Relaxed structures: Zn2InAl3O8

One point defect at a time was put into Zn2InAl3O8: O vacancy (site 8 of 8); Al vacancy (site 1 of 3). The perfect cell has 28 atoms. Its lattice was held, and the atoms relaxed.

Zn2InAl3O8 (P1), relaxed in PBE (VASP):
28
Lattice="0 6.3597 0 0.6326 3.1798 -5.5102 -8.6326 -1.5899 -0.0026" pbc="T T T"
In -7.857 4.77 -5.497
In -7.857 7.95 -5.497
O -5.043 4.77 -5.189
O -5.043 7.949 -5.189
Zn -2.33 4.769 -4.865
Zn -2.33 7.949 -4.865
O -0.375 4.77 -4.507
O -0.375 7.95 -4.507
O -7.102 1.59 -3.411
O -7.102 4.77 -3.411
Al -5.182 1.59 -3.331
Al -5.182 4.77 -3.331
O -3.28 1.59 -3.149
O -3.28 4.77 -3.149
Al -8.193 3.18 -2.744
Al -8.193 6.36 -2.744
O -5.237 3.18 -2.433
O -5.237 6.36 -2.433
Zn -2.632 3.18 -2.158
Zn -2.632 6.36 -2.158
O -0.652 3.18 -2.07
O -0.652 6.36 -2.07
O -7.379 0 -0.99
O -7.379 3.18 -0.99
Al -5.479 0 -0.621
Al -5.479 3.18 -0.621
O -3.575 0 -0.381
O -3.575 3.179 -0.381

A neutral O vacancy (site 8 of 8) in Zn2InAl3O8 (P1), 28-atom cell, relaxed in PBE (VASP):
27
Lattice="0 6.3597 0 0.6326 3.1798 -5.5102 -8.6326 -1.5899 -0.0026" pbc="T T T"
In -7.946 1.611 -5.481
In -7.947 4.744 -5.487
O -4.971 4.822 -5.21
O -4.967 7.895 -5.212
Zn -2.394 5.007 -5.017
Zn -2.356 7.731 -5.004
O -0.408 4.762 -4.479
O -0.349 7.951 -4.476
O -7.039 1.632 -3.421
O -7.048 4.729 -3.416
Al -5.127 1.59 -3.318
Al -5.131 4.77 -3.313
O -3.242 1.624 -3.188
O -3.243 4.742 -3.181
Al -8.228 3.168 -2.763
Al -8.187 6.362 -2.726
O -5.208 6.361 -2.429
O -5.153 3.18 -2.318
Zn -2.634 6.366 -2.174
O -0.619 3.153 -2.089
O -0.639 6.381 -2.08
Zn -2.666 3.178 -1.983
O -7.491 3.181 -0.99
O -7.345 -0.005 -0.948
Al -5.425 -0.003 -0.62
Al -5.754 3.18 -0.639
O -3.54 0.002 -0.352

A neutral Al vacancy (site 1 of 3) in Zn2InAl3O8 (P1), 28-atom cell, spin-polarized, relaxed in PBE (VASP):
27
Lattice="0 6.3597 0 0.6326 3.1798 -5.5102 -8.6326 -1.5899 -0.0026" pbc="T T T"
In -7.541 7.914 -5.405
O -5.168 7.963 -5.379
O -5.021 4.763 -5.223
Zn -2.282 4.736 -4.895
Zn -2.303 7.963 -4.856
O -0.344 4.708 -4.528
O -0.339 7.923 -4.515
O -7.071 4.716 -3.456
Al -5.187 4.817 -3.386
O -7.387 1.489 -3.266
O -3.262 4.893 -3.204
O -2.939 1.588 -3.058
Al -8.121 6.158 -2.791
Al 0.307 4.712 -2.709
O -5.048 3.321 -2.375
O -5.241 6.372 -2.45
Zn -2.925 3.275 -2.149
Zn -2.546 6.346 -2.08
O -0.589 6.334 -2.069
O -0.953 3.446 -1.956
O -7.441 0.039 -1.053
O -7.377 3.085 -1.062
Al -5.487 0.005 -0.655
Al -5.486 3.19 -0.624
O -3.559 -0.022 -0.38
O -3.568 3.183 -0.283
In -8.574 1.556 -0.046
